Relaxed structures: GaBP2

The amount of Cd in GaBP2 was varied, by putting it in place of one Ga atom in cells of 32 and 16 atoms. In each cell the atoms and the lattice relaxed.

GaBP2 (P-4m2), relaxed in PBEsol (GPAW):
{"group": "P-4m2", "cell": {"a": 3.485, "c": 5.18}, "sites": [["B", "1a", 0, 0, 0], ["Ga", "1c", 0.5, 0.5, 0.5], ["P", "2g", 0, 0.5, 0.2063]]}

Cd substituting for Ga in GaBP2 (P-4m2), 12.5% Cd, relaxed in PBE (VASP):
{"group": "I-42m", "cell": {"a": 9.88, "c": 10.535}, "sites": [["B", "16j", 0.0018, 0.2517, 0.7543], ["Cd", "2b", 0, 0, 0.5], ["Ga", "2a", 0, 0, 0], ["Ga", "4c", 0, 0.5, 0], ["Ga", "8i", 0.2463, 0.2463, 0.5003], ["P", "8i", 0.1259, 0.1259, 0.1432], ["P", "8i", 0.1284, 0.1284, 0.6573], ["P", "16j", 0.1219, 0.3734, 0.3553]]}

Cd substituting for Ga in GaBP2 (P-4m2), 25% Cd, relaxed in PBE (VASP):
{"group": "I-4m2", "cell": {"a": 6.955, "c": 10.761}, "sites": [["B", "8g", 0.2478, 0.2478, 0.5], ["Cd", "2c", 0, 0.5, 0.25], ["Ga", "2d", 0, 0.5, 0.75], ["Ga", "4e", 0, 0, 0.2502], ["P", "8i", 0, 0.2445, 0.4027], ["P", "8i", 0, 0.2502, 0.8956]]}

Cd substituting for Ga in GaBP2 (P-4m2), 25% Cd, relaxed in PBEsol (GPAW):
{"group": "I-4m2", "cell": {"a": 6.898, "c": 10.731}, "sites": [["B", "8g", 0.2483, 0.2483, 0.5], ["Cd", "2c", 0, 0.5, 0.25], ["Ga", "2d", 0, 0.5, 0.75], ["Ga", "4e", 0, 0, 0.2505], ["P", "8i", 0, 0.2463, 0.4029], ["P", "8i", 0, 0.2499, 0.8968]]}
